Crystal record: HgMg4Se4Te (Imm2)

HgMg4Se4Te was modelled from HgZn4Se4Te (Imm2; itself made from Zn5Se4Te by substitution) by replacing Zn by Mg.

Structure relaxed by HSE06 in our DFT code. Relaxed separately: r2SCAN (our DFT code) and the machine-learned potential PET-OMAD-S.

Computing times, on virtual CPUs of a shared AMD EPYC server
Method | k-points | One run
HSE06 (our DFT code) | 4×4×4 | 76 s on 4 CPUs
r2SCAN (our DFT code) | 6×6×6 | 2.2 min on 1 CPU
LAK (VASP) | 6×6×6 | not given
ωB97X (VASP) | 4×4×4 | not given
PET-OMAD-S | n/a | under 1 s on 1 CPU
One run is the wall time to compute the 10-atom cell from scratch, at fixed geometry with those k-points, plus any analysis of its bands, orbitals and charges, which differs between methods. Semilocal runs correct the energies, forces and stresses of HSE06 (our DFT code) for a coarse k-mesh, and a single run's time leaves them out.

Spin-orbit coupling is left out of the properties listed below, though the crystal holds Hg and Te. The HSE06 k-mesh is coarse, which can put its gap about 0.05 eV off.

data_HgMg4Se4Te
_symmetry_space_group_name_H-M 'Imm2'
_symmetry_Int_Tables_number 44
_cell_length_a 4.329
_cell_length_b 4.33
_cell_length_c 30.24
_cell_angle_alpha 90
_cell_angle_beta 90
_cell_angle_gamma 90
loop_
_atom_site_label
_atom_site_fract_x
_atom_site_fract_y
_atom_site_fract_z
Mg1 0 0 0.805
Mg2 0 0 0.1918
Mg3 0 0 0.5968
Mg4 0 0 0.0024
Se1 0 0.5 0.1442
Se2 0.5 0 0.0496
Se3 0.5 0 0.4558
Se4 0 0.5 0.352
Te1 0.5 0 0.2484
Hg1 0 0 0.404

At 0 K, HSE06 finds no imaginary vibration at the zone centre.

Property | Method and value
Band gap (eV) | HSE06 gives 2.12, r2SCAN gives 1.71
Formation energy (eV/atom) | HSE06 gives −1.106, r2SCAN gives −1.128, PET-OMAD-S gives −0.921
Volume per atom (Å³) | HSE06 gives 28.34, r2SCAN gives 28.31, PET-OMAD-S gives 28.00
Bulk modulus (GPa) | PET-OMAD-S gives 44

In HSE06 the gap is direct. ωB97X typically makes a semiconductor's gap 4.2 eV too wide. The hybrid ωB97X in the program VASP disagrees on the band gap, giving 7.05 eV. vdW-DF3-opt2 typically makes a semiconductor's gap 1.2 eV too narrow. VdW-DF3-opt2 in the program Quantum ESPRESSO disagrees on the band gap, giving 1.15 eV.